Relaxed structures: GeBi2Te4

In GeBi2Te4, one Bi atom in 8 (site 2 of 2) was replaced by Si or Sb. All runs used one cell of 28 atoms, in which the atoms and the lattice relaxed.

Si substituting for Bi (site 2 of 2) in GeBi2Te4 (R3m), 1 in 8, relaxed in rev-vdW-DF2 (VASP):
{"group": "R3m", "cell": {"a": 8.595, "c": 41.709}, "sites": [["Bi", "3a", 0, 0, 0.0781], ["Bi", "9b", 0.1667, 0.3334, 0.4032], ["Bi", "9b", 0.1676, 0.3353, 0.8363], ["Ge", "3a", 0, 0, 0.9283], ["Ge", "9b", 0.1684, 0.3368, 0.2635], ["Si", "3a", 0, 0, 0.5083], ["Te", "3a", 0, 0, 0.214], ["Te", "3a", 0, 0, 0.3604], ["Te", "3a", 0, 0, 0.6318], ["Te", "3a", 0, 0, 0.7879], ["Te", "9b", 0.0036, 0.5018, 0.6297], ["Te", "9b", 0.0207, 0.5104, 0.2117], ["Te", "9b", 0.1716, 0.3431, 0.696], ["Te", "9b", 0.1743, 0.3485, 0.1234]]}

Sb substituting for Bi (site 2 of 2) in GeBi2Te4 (R3m), 1 in 8, relaxed in rev-vdW-DF2 (VASP):
{"group": "R3m", "cell": {"a": 8.687, "c": 41.614}, "sites": [["Bi", "3a", 0, 0, 0.5725], ["Bi", "9b", 0, 0.5, 0.5705], ["Bi", "9b", 0.1672, 0.3345, 0.3367], ["Ge", "3a", 0, 0, 0.4302], ["Ge", "9b", 0.1673, 0.3346, 0.7638], ["Sb", "3a", 0, 0, 0.0051], ["Te", "3a", 0, 0, 0.131], ["Te", "3a", 0, 0, 0.2883], ["Te", "3a", 0, 0, 0.7137], ["Te", "3a", 0, 0, 0.8615], ["Te", "9b", 0.0011, 0.5005, 0.1304], ["Te", "9b", 0.0049, 0.5025, 0.7132], ["Te", "9b", 0.1679, 0.3359, 0.1955], ["Te", "9b", 0.169, 0.3381, 0.6224]]}
